Computed properties of BiSeI (C2/m)

This crystal was modelled from SbSI (C2/m) by replacing Sb by Bi, then replacing S by Se.

Structure relaxed by r2SCAN+D3(BJ) in our DFT code. Relaxed separately: the hybrid HSE06+D3(BJ) (our DFT code) and rVV10 (our DFT code).

Computing times, on virtual CPUs of a shared Intel Xeon server
Method | k-points | One run
r2SCAN+D3(BJ) (our DFT code) | 6×6×6 | 2.2 min on 1 CPU
r2SCAN+D3(BJ) (VASP) | 6×6×6 | not given
rVV10 (our DFT code) | 6×6×6 | 1.7 min on 1 CPU
r2SCAN+D4 (VASP) | 6×6×6 | not given
MS-PBEl (VASP) | 6×6×6 | not given
RS-DDH (VASP) | 4×4×4 | not given
HSE06+D3(BJ) (our DFT code) | 4×4×4 | 50 s on 2 CPUs
One run is the wall time to compute the 6-atom cell from scratch, at fixed geometry with those k-points, plus any analysis of its bands, orbitals and charges, which differs between methods. One run of RS-DDH (VASP) leaves out the run for its permittivity. Semilocal runs correct the energies, forces and stresses of HSE06+D3(BJ) (our DFT code) for a coarse k-mesh, and a single run's time leaves them out.

Spin-orbit coupling is left out of the properties listed below, though the crystal holds Bi and I. The formation energy's elemental references include the I2 molecule. HSE06+D3(BJ) (our DFT code): In tests on layered crystals, this functional made a layer's own lattice about 1% too small, and put the layers about 3% too close. The HSE06+D3(BJ) k-mesh is coarse, which can put its gap about 0.05 eV off.

The crystal is monoclinic, C2/m (No. 12), with a = 13.195 Å, b = 4.181 Å, c = 9.104 Å, β = 126.6°. Its sites are Se 4i (0.1688, 0, 0.581); Bi 4i (0.1485, 0, 0.265); I 4i (0.4189, 0, 0.132).

Band gap (eV): r2SCAN+D3(BJ) gives 1.60, HSE06+D3(BJ) gives 1.77, rVV10 gives 0.99
Formation energy (eV/atom): r2SCAN+D3(BJ) gives −0.605, HSE06+D3(BJ) gives −0.623, rVV10 gives −0.582
Volume per atom (Å³): r2SCAN+D3(BJ) gives 33.60, HSE06+D3(BJ) gives 30.96, rVV10 gives 34.29
Bulk modulus (GPa): HSE06+D3(BJ) gives 26, rVV10 gives 23
Harmonic-mean electron mass (m_e): r2SCAN+D3(BJ) gives 0.229, HSE06+D3(BJ) gives 0.207, rVV10 gives 0.176
Harmonic-mean hole mass (m_e): r2SCAN+D3(BJ) gives 0.77, HSE06+D3(BJ) gives 0.61, rVV10 gives 0.65

In r2SCAN+D3(BJ) the gap is indirect; the valence edge is mainly Se p and I p; the conduction edge is mainly Bi p.

A sample of this composition has been made, with a cell that fits Pnma (Rovira et al., 2025).

At 0 K, r2SCAN+D3(BJ) finds no imaginary vibration at the zone centre.